Crystal record: Na2AgAuTe2 (Amm2)

Na2AgAuTe2 was derived from Na2AgAuTe2 (P-6m2) by rearranging the Ag and Au atoms into a pattern of space group Amm2.

How was it computed?
We optimised the atoms and lattice with plane-wave r2SCAN in our DFT code, keeping the symmetry. For comparison we relaxed it with PBEsol (our DFT code) and the machine-learned potential PET-OMat-S.

Computing times, on virtual CPUs of a shared AMD EPYC server
Method | k-points | One run
r2SCAN (our DFT code) | 4×4×4 | 4.4 min on 2 CPUs
r2SCAN (VASP) | 4×4×4 | not given
PBEsol (our DFT code) | 4×4×4 | 3.2 min on 2 CPUs
r2SCAN+SOC (our DFT code) | 4×4×4 | 3.5 min on 12 CPUs
HSE06 (our DFT code) | 4×4×4 | 5.1 min on 16 CPUs
PET-OMat-S | n/a | under 1 s on 1 CPU
One run is the wall time to compute the 24-atom cell from scratch, at fixed geometry with those k-points, plus any analysis of its bands, orbitals and charges, which differs between methods.

A machine-learned potential finds that this structure, once disturbed, distorts and gains at least 10 meV per atom. The density of states is a broadened average over interpolated bands, and can be 20% or more from the value at the Fermi level itself.

What does the calculation predict?
Property | r2SCAN | PBEsol | PET-OMat-S
Formation energy (eV/atom) | −0.611 | −0.480 | −0.532
Volume per atom (Å³) | 26.59 | 25.88 | 27.59
Density of states within 0.4 eV of E_F (states/eV per atom) | 0.04 | 0.04 | n/a

It has no band gap in r2SCAN.

What is known of its stability?
At 0 K, PET-OMat-S finds a vibration that is very soft or unstable. In r2SCAN another ordering, of space group P-6m2, lies 4 meV/atom lower.

Where are the atoms?
data_Na2AgAuTe2
_symmetry_space_group_name_H-M 'Amm2'
_symmetry_Int_Tables_number 38
_cell_length_a 8.327
_cell_length_b 9.398
_cell_length_c 16.307
_cell_angle_alpha 90
_cell_angle_beta 90
_cell_angle_gamma 90
loop_
_atom_site_label
_atom_site_fract_x
_atom_site_fract_y
_atom_site_fract_z
Na1 0.2522 0 0.0028
Na2 0.2533 0 0.503
Na3 0.2476 0.25 0.2471
Ag1 0 0.2503 0.4163
Ag2 0 0 0.6664
Au1 0 0 0.1667
Te1 0.5 0.251 0.4173
Te2 0.5 0 0.6674
Te3 0.5 0 0.1665
Te4 0 0 0.8328
Te5 0 0 0.3326
Te6 0 0.2491 0.0831
Au2 0.5 0 0.8335
Ag3 0.5 0 0.3336
Au3 0.5 0.2505 0.0835